Tetragonal CdGa2O4 from first principles

The starting structure is a calculated one from the Alexandria database (agm003455052).

We optimised the atoms and lattice with plane-wave r2SCAN in our DFT code, keeping the symmetry. We then ran the hybrid HSE06 (VASP) on the result. For comparison we relaxed it with PBEsol (our DFT code).

Computing times, on virtual CPUs of a shared AMD EPYC server
Method | k-points | One run
r2SCAN (our DFT code) | 6×6×5 | 38 s on 1 CPU
PBEsol (our DFT code) | 6×6×5 | 20 s on 1 CPU
r2SCAN+D4 (our DFT code) | 6×6×5 | 13 s on 1 CPU
mBEEF (VASP) | 6×6×5 | not given
HSE06 (VASP) | 3×3×3 | not given
r2SCAN0 (our DFT code) | 3×3×3 | 30 s on 1 CPU
One run is the wall time to compute the 7-atom cell from scratch, at fixed geometry with those k-points, plus any analysis of its bands, orbitals and charges, which differs between methods.

data_CdGa2O4
_symmetry_space_group_name_H-M 'P-42m'
_symmetry_Int_Tables_number 111
_cell_length_a 4.336
_cell_length_b 4.336
_cell_length_c 5.23
_cell_angle_alpha 90
_cell_angle_beta 90
_cell_angle_gamma 90
loop_
_atom_site_label
_atom_site_fract_x
_atom_site_fract_y
_atom_site_fract_z
O1 0.2489 0.2489 0.3009
Ga1 0 0.5 0.5
Cd1 0 0 0

Cd has 4 O at 2.19 Å; Ga has 4 O at 1.85 Å.

Property | r2SCAN | HSE06 | PBEsol
Band gap (eV) | 2.01 | 3.14 | 1.44
Formation energy (eV/atom) | −1.748 | n/a | −1.593
Volume per atom (Å³) | 14.05 | n/a | 14.01
Mean static permittivity | 7.6 | n/a | 8.2
Bulk modulus (GPa) | n/a | n/a | 96
Harmonic-mean electron mass (m_e) | 0.270 | n/a | 0.237

In r2SCAN the gap is direct; the valence edge is mainly O p; the conduction edge is mainly Cd s, Ga s and O s. The tight-binding model GFN1-xTB disagrees on the bulk modulus, giving 41 GPa. r2SCAN0 typically makes a semiconductor's gap 0.7 eV too wide. The hybrid r2SCAN0 in our DFT code disagrees on the band gap, giving 4.16 eV.

A sample of this composition has been made, with a cell that fits Fd-3m (quoted by Brik et al., 2014).

At 0 K, r2SCAN finds no imaginary vibration at the zone centre.